Relaxed structures: InN

One point defect at a time was put into InN: In-on-N antisite; In vacancy; H interstitial. The perfect cell has 32 atoms. Its lattice was held, and the atoms relaxed.

A neutral In-on-N antisite in InN (Fm-3m), 32-atom cell, relaxed in PBEsol (GPAW):
{"group": "Im-3m", "cell": {"a": 9.282}, "sites": [["In", "2a", 0, 0, 0], ["In", "8c", 0.25, 0.25, 0.25], ["In", "12d", 0, 0.25, 0.5], ["In", "12e", 0, 0, 0.2737], ["N", "6b", 0, 0, 0.5], ["N", "24h", 0, 0.2556, 0.2556]]}
